Relaxed structures: Rb2KTlI4

A uniaxial stress strained Rb2KTlI4 along [100]. Positive strain is tensile. Indices refer to the conventional cell of the ordered crystal (P2/m). The atoms and the rest of the lattice relaxed, so that the only stress is the imposed one.

Rb2KTlI4 (P2/m), relaxed in rev-vdW-DF2 (CP2K):
{"group": "P2/m", "cell": {"a": 8.813, "b": 5.094, "c": 8.837, "beta": 109.48}, "sites": [["I", "2m", 0.2618, 0, 0.755], ["I", "2n", 0.2608, 0.5, 0.2522], ["K", "1e", 0.5, 0.5, 0], ["Rb", "1a", 0, 0, 0], ["Rb", "1f", 0, 0.5, 0.5], ["Tl", "1g", 0.5, 0, 0.5]]}

Rb2KTlI4 (P2/m), -2.4% uniaxial strain along [100], relaxed in r2SCAN (our DFT code):
{"group": "P2/m", "cell": {"a": 8.65, "b": 5.149, "c": 8.975, "beta": 109.62}, "sites": [["I", "2m", 0.2623, 0, 0.7542], ["I", "2n", 0.2621, 0.5, 0.2537], ["K", "1e", 0.5, 0.5, 0], ["Rb", "1a", 0, 0, 0], ["Rb", "1f", 0, 0.5, 0.5], ["Tl", "1g", 0.5, 0, 0.5]]}

Rb2KTlI4 (P2/m), -2.4% uniaxial strain along [100], relaxed in PBEsol (our DFT code):
{"group": "P2/m", "cell": {"a": 8.51, "b": 5.065, "c": 8.833, "beta": 109.63}, "sites": [["I", "2m", 0.2633, 0, 0.7529], ["I", "2n", 0.2642, 0.5, 0.256], ["K", "1e", 0.5, 0.5, 0], ["Rb", "1a", 0, 0, 0], ["Rb", "1f", 0, 0.5, 0.5], ["Tl", "1g", 0.5, 0, 0.5]]}

Rb2KTlI4 (P2/m), -2.4% uniaxial strain along [100], relaxed in rev-vdW-DF2 (CP2K):
{"group": "P2/m", "cell": {"a": 8.601, "b": 5.129, "c": 8.952, "beta": 109.72}, "sites": [["I", "2m", 0.2621, 0, 0.7552], ["I", "2n", 0.2611, 0.5, 0.2521], ["K", "1e", 0.5, 0.5, 0], ["Rb", "1a", 0, 0, 0], ["Rb", "1f", 0, 0.5, 0.5], ["Tl", "1g", 0.5, 0, 0.5]]}

Rb2KTlI4 (P2/m), -1.2% uniaxial strain along [100], relaxed in r2SCAN (our DFT code):
{"group": "P2/m", "cell": {"a": 8.756, "b": 5.131, "c": 8.922, "beta": 109.5}, "sites": [["I", "2m", 0.2621, 0, 0.754], ["I", "2n", 0.2619, 0.5, 0.2537], ["K", "1e", 0.5, 0.5, 0], ["Rb", "1a", 0, 0, 0], ["Rb", "1f", 0, 0.5, 0.5], ["Tl", "1g", 0.5, 0, 0.5]]}

Rb2KTlI4 (P2/m), -1.2% uniaxial strain along [100], relaxed in PBEsol (our DFT code):
{"group": "P2/m", "cell": {"a": 8.614, "b": 5.047, "c": 8.777, "beta": 109.5}, "sites": [["I", "2m", 0.2631, 0, 0.7527], ["I", "2n", 0.2639, 0.5, 0.2561], ["K", "1e", 0.5, 0.5, 0], ["Rb", "1a", 0, 0, 0], ["Rb", "1f", 0, 0.5, 0.5], ["Tl", "1g", 0.5, 0, 0.5]]}

Rb2KTlI4 (P2/m), -1.2% uniaxial strain along [100], relaxed in rev-vdW-DF2 (CP2K):
{"group": "P2/m", "cell": {"a": 8.706, "b": 5.11, "c": 8.895, "beta": 109.58}, "sites": [["I", "2m", 0.2619, 0, 0.7551], ["I", "2n", 0.261, 0.5, 0.2521], ["K", "1e", 0.5, 0.5, 0], ["Rb", "1a", 0, 0, 0], ["Rb", "1f", 0, 0.5, 0.5], ["Tl", "1g", 0.5, 0, 0.5]]}

Rb2KTlI4 (P2/m), +1.2% uniaxial strain along [100], relaxed in r2SCAN (our DFT code):
{"group": "P2/m", "cell": {"a": 8.815, "b": 5.1, "c": 8.968, "beta": 109.38}, "sites": [["I", "2m", 0.2462, 0, 0.7382], ["I", "2n", 0.2538, 0.5, 0.2616], ["K", "1f", 0, 0.5, 0.5], ["Rb", "1a", 0, 0, 0], ["Rb", "1e", 0.5, 0.5, 0], ["Tl", "1g", 0.5, 0, 0.5]]}

Rb2KTlI4 (P2/m), +1.2% uniaxial strain along [100], relaxed in PBEsol (our DFT code):
{"group": "P2/m", "cell": {"a": 8.667, "b": 5.016, "c": 8.823, "beta": 109.37}, "sites": [["I", "2m", 0.2478, 0, 0.7373], ["I", "2n", 0.2561, 0.5, 0.2635], ["K", "1f", 0, 0.5, 0.5], ["Rb", "1a", 0, 0, 0], ["Rb", "1e", 0.5, 0.5, 0], ["Tl", "1g", 0.5, 0, 0.5]]}

Rb2KTlI4 (P2/m), +1.2% uniaxial strain along [100], relaxed in rev-vdW-DF2 (CP2K):
{"group": "P2/m", "cell": {"a": 8.78, "b": 5.08, "c": 8.918, "beta": 109.42}, "sites": [["I", "2m", 0.2451, 0, 0.7384], ["I", "2n", 0.2522, 0.5, 0.2606], ["K", "1f", 0, 0.5, 0.5], ["Rb", "1a", 0, 0, 0], ["Rb", "1e", 0.5, 0.5, 0], ["Tl", "1g", 0.5, 0, 0.5]]}

Rb2KTlI4 (P2/m), +2.4% uniaxial strain along [100], relaxed in r2SCAN (our DFT code):
{"group": "P2/m", "cell": {"a": 8.762, "b": 5.087, "c": 9.075, "beta": 109.39}, "sites": [["I", "2m", 0.2464, 0, 0.7383], ["I", "2n", 0.2538, 0.5, 0.2614], ["K", "1f", 0, 0.5, 0.5], ["Rb", "1a", 0, 0, 0], ["Rb", "1e", 0.5, 0.5, 0], ["Tl", "1g", 0.5, 0, 0.5]]}

Rb2KTlI4 (P2/m), +2.4% uniaxial strain along [100], relaxed in PBEsol (our DFT code):
{"group": "P2/m", "cell": {"a": 8.611, "b": 5.004, "c": 8.928, "beta": 109.36}, "sites": [["I", "2m", 0.248, 0, 0.7375], ["I", "2n", 0.2561, 0.5, 0.2632], ["K", "1f", 0, 0.5, 0.5], ["Rb", "1a", 0, 0, 0], ["Rb", "1e", 0.5, 0.5, 0], ["Tl", "1g", 0.5, 0, 0.5]]}

Rb2KTlI4 (P2/m), +2.4% uniaxial strain along [100], relaxed in rev-vdW-DF2 (CP2K):
{"group": "P2/m", "cell": {"a": 8.722, "b": 5.068, "c": 9.024, "beta": 109.41}, "sites": [["I", "2m", 0.2453, 0, 0.7385], ["I", "2n", 0.2523, 0.5, 0.2605], ["K", "1f", 0, 0.5, 0.5], ["Rb", "1a", 0, 0, 0], ["Rb", "1e", 0.5, 0.5, 0], ["Tl", "1g", 0.5, 0, 0.5]]}

Rb2KTlI4 (P2/m), +2.4% uniaxial strain along [100], other dimensions held, relaxed in r2SCAN (our DFT code):
{"group": "P2/m", "cell": {"a": 8.892, "b": 5.114, "c": 9.075, "beta": 109.85}, "sites": [["I", "2m", 0.2465, 0, 0.7381], ["I", "2n", 0.2541, 0.5, 0.2615], ["K", "1f", 0, 0.5, 0.5], ["Rb", "1a", 0, 0, 0], ["Rb", "1e", 0.5, 0.5, 0], ["Tl", "1g", 0.5, 0, 0.5]]}

Rb2KTlI4 (P2/m), +2.4% uniaxial strain along [100], other dimensions held, relaxed in PBEsol (our DFT code):
{"group": "P2/m", "cell": {"a": 8.746, "b": 5.031, "c": 8.928, "beta": 109.85}, "sites": [["I", "2m", 0.2483, 0, 0.737], ["I", "2n", 0.2564, 0.5, 0.2634], ["K", "1f", 0, 0.5, 0.5], ["Rb", "1a", 0, 0, 0], ["Rb", "1e", 0.5, 0.5, 0], ["Tl", "1g", 0.5, 0, 0.5]]}

Rb2KTlI4 (P2/m), +2.4% uniaxial strain along [100], other dimensions held, relaxed in rev-vdW-DF2 (CP2K):
{"group": "P2/m", "cell": {"a": 8.86, "b": 5.094, "c": 9.023, "beta": 109.9}, "sites": [["I", "2m", 0.2453, 0, 0.7383], ["I", "2n", 0.2524, 0.5, 0.2606], ["K", "1f", 0, 0.5, 0.5], ["Rb", "1a", 0, 0, 0], ["Rb", "1e", 0.5, 0.5, 0], ["Tl", "1g", 0.5, 0, 0.5]]}
